Crystal record: Rb2PbSnCl6 (P4/m)

This crystal was built from Cs2PbSnI6 (P4/m; itself made from CsSnI3 by substitution) by replacing I by Cl, then replacing Cs by Rb.

Method
VASP relaxed the cell in PBEsol, with PBE PAW potentials (Cl, Rb_sv, Sn_d, Pb_d), a 450 eV cutoff, Gaussian smearing of 0.02 eV. That geometry also served for the hybrid HSE06@PBE (GPAW). A copy was also relaxed with the machine-learned potential PET-OMat-S.

Computing times, on virtual CPUs of a shared server
Method | k-points | One run
PBEsol (VASP) | 3×3×5 | not given
HSE06@PBE (GPAW) | 2×2×3 | 89 s on 4 CPUs
PET-OMat-S | n/a | under 1 s on 1 CPU
One run is the wall time to compute the 10-atom cell from scratch, at fixed geometry with those k-points, plus any analysis of its bands, orbitals and charges, which differs between methods.

A machine-learned potential finds that this structure, once disturbed, distorts and gains at least 15 meV per atom. Spin-orbit coupling is left out of the properties listed below, though the crystal holds Pb.

Structure
Tetragonal, P4/m (No. 83), with a = 7.608 Å, c = 5.609 Å
Sn 1b (0, 0, 1/2)
Cl 4k (0.171, 0.323, 1/2), 1c (1/2, 1/2, 0), 1a (0, 0, 0)
Rb 2e (0, 1/2, 0)
Pb 1d (1/2, 1/2, 1/2)

Rb has 8 Cl at 3.37 to 3.80 Å; Sn has 6 Cl at 2.78 to 2.80 Å; Pb has 6 Cl at 2.80 to 2.84 Å.

Properties
Property | Method and value
Band gap (eV) | PBEsol gives 1.47, HSE06@PBE gives 2.12
Formation energy (eV/atom) | PBEsol gives −1.479, PET-OMat-S gives −1.628
Volume per atom (Å³) | PBEsol gives 32.47, PET-OMat-S gives 34.56
Bulk modulus (GPa) | PET-OMat-S gives 21
Harmonic-mean electron mass (m_e) | PBEsol gives 0.245
Harmonic-mean hole mass (m_e) | PBEsol gives 0.21

In PBEsol the gap is direct; the valence edge is mainly Cl p and Sn s; the conduction edge is mainly Sn p and Pb p.

Stability
At 0 K, PET-OMat-S finds it unstable, with imaginary vibration at the zone centre (down to 76i cm⁻¹).